Relaxed structures: TaMo3S8

One point defect at a time was put into TaMo3S8: S-on-Mo antisite (site 2 of 3); Mo vacancy (site 3 of 3); O interstitial. The perfect cell has 24 atoms. Its lattice was held, and the atoms relaxed.

A neutral S-on-Mo antisite (site 2 of 3) in TaMo3S8 (Pmm2), 24-atom cell, relaxed in PBE+D3(BJ) (VASP):
24
Lattice="6.3828 0 0 -3.1914 0 -5.5316 0 11.9463 0" pbc="T T T"
S 0.019 4.426 -4.631
S 3.253 4.411 -4.595
S 0.019 7.517 -4.631
S 3.253 7.532 -4.595
Ta 0.017 11.945 -4.608
Ta 3.197 11.945 -4.612
S -1.583 1.579 -3.67
S 1.607 1.585 -3.671
Mo -1.566 5.972 -3.715
Mo 1.653 5.972 -3.672
S -1.583 10.364 -3.67
S 1.607 10.359 -3.671
S 1.667 4.431 -1.897
S 4.791 4.406 -1.922
S 1.667 7.513 -1.897
S 4.791 7.537 -1.922
Mo 1.611 11.945 -1.856
Mo 4.8 11.945 -1.847
S 0.017 1.56 -0.952
S 3.203 1.563 -0.95
Mo 3.196 5.972 -0.994
S 0.017 10.384 -0.952
S 3.203 10.38 -0.95
S 5.756 5.972 -0.573

A neutral Mo vacancy (site 3 of 3) in TaMo3S8 (Pmm2), 24-atom cell, relaxed in PBE+D3(BJ) (VASP):
{"group": "Amm2", "cell": {"a": 11.946, "b": 6.383, "c": 11.063}, "sites": [["Mo", "2a", 0, 0, 0.9101], ["Mo", "2b", 0.5, 0, 0.0832], ["Mo", "2b", 0.5, 0, 0.5835], ["Mo", "4e", 0.5, 0.25, 0.8334], ["S", "4c", 0.1298, 0, 0.0785], ["S", "4c", 0.137, 0, 0.5885], ["S", "4c", 0.3704, 0, 0.9167], ["S", "4c", 0.3705, 0, 0.4168], ["S", "8f", 0.1304, 0.2466, 0.8339], ["S", "8f", 0.3705, 0.2496, 0.1667], ["Ta", "4d", 0, 0.2399, 0.6678]]}

A neutral O interstitial in TaMo3S8 (Pmm2), 24-atom cell, relaxed in PBE+D3(BJ) (VASP):
25
Lattice="6.3828 0 0 -3.1914 0 -5.5316 0 11.9463 0" pbc="T T T"
S -0.021 4.575 -4.685
S 3.213 4.575 -4.685
S 0.006 7.645 -4.665
S 3.186 7.645 -4.665
Ta -0.077 11.817 -4.747
Ta 3.268 11.817 -4.747
S -1.596 1.516 -3.762
Mo -1.596 6.112 -3.751
S 1.596 10.323 -3.763
S 1.596 1.262 -3.737
O 1.596 2.744 -3.703
Mo 1.596 6.098 -3.746
S -1.596 10.243 -3.731
S 1.596 4.583 -1.869
S 4.787 4.553 -1.904
S 1.596 7.648 -1.911
S 4.787 7.645 -1.909
Mo 1.596 11.821 -1.859
Mo 4.787 11.863 -1.935
S -0.025 10.262 -1.051
S 3.217 10.262 -1.051
S -0.008 1.495 -1.037
S 3.199 1.495 -1.037
Mo 0 6.118 -0.981
Mo 3.191 6.118 -0.981
